Relaxed structures: Ru5Pt3

Biaxial strain was applied to Ru5Pt3 in the (0001) plane. Positive strain is tensile. The atoms and the rest of the lattice relaxed, so that the only stress is the imposed one.

Ru5Pt3 (P-6m2), +0.8% biaxial strain in the (0001) plane, relaxed in r2SCAN (VASP):
{"group": "P-6m2", "cell": {"a": 2.748, "c": 17.621}, "sites": [["Pt", "1d", "1/3", "2/3", 0.5], ["Pt", "2i", "2/3", "1/3", 0.3644], ["Ru", "1c", "1/3", "2/3", 0], ["Ru", "2h", "1/3", "2/3", 0.2377], ["Ru", "2i", "2/3", "1/3", 0.1211]]}

Ru5Pt3 (P-6m2), +0.8% biaxial strain in the (0001) plane, relaxed in PBEsol (Quantum ESPRESSO):
{"group": "P-6m2", "cell": {"a": 2.73, "c": 17.483}, "sites": [["Pt", "1d", "1/3", "2/3", 0.5], ["Pt", "2i", "2/3", "1/3", 0.365], ["Ru", "1c", "1/3", "2/3", 0], ["Ru", "2h", "1/3", "2/3", 0.2383], ["Ru", "2i", "2/3", "1/3", 0.1213]]}

Ru5Pt3 (P-6m2), +1.6% biaxial strain in the (0001) plane, relaxed in r2SCAN (VASP):
{"group": "P-6m2", "cell": {"a": 2.769, "c": 17.505}, "sites": [["Pt", "1d", "1/3", "2/3", 0.5], ["Pt", "2i", "2/3", "1/3", 0.3647], ["Ru", "1c", "1/3", "2/3", 0], ["Ru", "2h", "1/3", "2/3", 0.2382], ["Ru", "2i", "2/3", "1/3", 0.1215]]}

Ru5Pt3 (P-6m2), +1.6% biaxial strain in the (0001) plane, relaxed in PBEsol (Quantum ESPRESSO):
{"group": "P-6m2", "cell": {"a": 2.752, "c": 17.372}, "sites": [["Pt", "1d", "1/3", "2/3", 0.5], ["Pt", "2i", "2/3", "1/3", 0.3653], ["Ru", "1c", "1/3", "2/3", 0], ["Ru", "2h", "1/3", "2/3", 0.2388], ["Ru", "2i", "2/3", "1/3", 0.1216]]}

Ru5Pt3 (P-6m2), +2.4% biaxial strain in the (0001) plane, relaxed in r2SCAN (VASP):
{"group": "P-6m2", "cell": {"a": 2.791, "c": 17.387}, "sites": [["Pt", "1d", "1/3", "2/3", 0.5], ["Pt", "2i", "2/3", "1/3", 0.3651], ["Ru", "1c", "1/3", "2/3", 0], ["Ru", "2h", "1/3", "2/3", 0.2388], ["Ru", "2i", "2/3", "1/3", 0.1218]]}

Ru5Pt3 (P-6m2), +2.4% biaxial strain in the (0001) plane, relaxed in PBEsol (Quantum ESPRESSO):
{"group": "P-6m2", "cell": {"a": 2.773, "c": 17.259}, "sites": [["Pt", "1d", "1/3", "2/3", 0.5], ["Pt", "2i", "2/3", "1/3", 0.3656], ["Ru", "1c", "1/3", "2/3", 0], ["Ru", "2h", "1/3", "2/3", 0.2393], ["Ru", "2i", "2/3", "1/3", 0.1219]]}

Ru5Pt3 (P-6m2), +2.4% biaxial strain in the (0001) plane, other dimensions held, relaxed in r2SCAN (VASP):
{"group": "P-6m2", "cell": {"a": 2.791, "c": 17.737}, "sites": [["Pt", "1d", "1/3", "2/3", 0.5], ["Pt", "2i", "2/3", "1/3", 0.3637], ["Ru", "1c", "1/3", "2/3", 0], ["Ru", "2h", "1/3", "2/3", 0.2372], ["Ru", "2i", "2/3", "1/3", 0.1212]]}

Ru5Pt3 (P-6m2), +2.4% biaxial strain in the (0001) plane, other dimensions held, relaxed in PBEsol (Quantum ESPRESSO):
{"group": "P-6m2", "cell": {"a": 2.773, "c": 17.594}, "sites": [["Pt", "1d", "1/3", "2/3", 0.5], ["Pt", "2i", "2/3", "1/3", 0.3644], ["Ru", "1c", "1/3", "2/3", 0], ["Ru", "2h", "1/3", "2/3", 0.2379], ["Ru", "2i", "2/3", "1/3", 0.1214]]}
